Computed properties of Sn2GeSi3N8 (C2)

The starting structure is that of Si3N4 (I-43d), with 1/6 of the Si replaced by Ge and 1/3 of the Si replaced by Sn in one ordered arrangement.

How was it computed?
Structure relaxed by PBE in the program VASP. Also run on that structure: the hybrid HSE06@PBE (GPAW). Relaxed separately: the machine-learned potential PET-OMat-S.

Computing times, on virtual CPUs of a shared server
Method | k-points | One run
PBE (VASP) | 6×6×6 | not given
HSE06@PBE (GPAW) | 3×3×3 | 4.5 min on 4 CPUs
PET-OMat-S | n/a | under 1 s on 1 CPU
One run is the wall time to compute the 14-atom cell from scratch, at fixed geometry with those k-points, plus any analysis of its bands, orbitals and charges, which differs between methods.

Where are the atoms?
data_Sn2GeSi3N8
_symmetry_space_group_name_H-M 'C2'
_symmetry_Int_Tables_number 5
_cell_length_a 9.722
_cell_length_b 6.924
_cell_length_c 6.826
_cell_angle_alpha 90
_cell_angle_beta 134.17
_cell_angle_gamma 90
loop_
_atom_site_label
_atom_site_fract_x
_atom_site_fract_y
_atom_site_fract_z
N1 0.0419 0.4994 0.3351
N2 0.2893 0.2925 0.2855
N3 0.2221 0.6993 0.2164
N4 0.0402 0.0087 0.2536
Si1 0.2525 0.4983 0.3978
Si2 0 0.6482 0.5
Ge1 0 0.8477 0
Sn1 0.1192 0.2538 0.8718

What does the calculation predict?
Property | Method and value
Band gap (eV) | PBE gives 1.69, HSE06@PBE gives 3.02
Formation energy (eV/atom) | PBE gives −0.356, PET-OMat-S gives −0.428
Volume per atom (Å³) | PBE gives 11.77, PET-OMat-S gives 11.80
Bulk modulus (GPa) | PET-OMat-S gives 190
Harmonic-mean electron mass (m_e) | PBE gives 0.271

In PBE the gap is indirect; the valence edge is mainly N p; the conduction edge is mainly N s and Sn s.

What is known of its stability?
At 0 K, PET-OMat-S finds no imaginary vibration at the zone centre.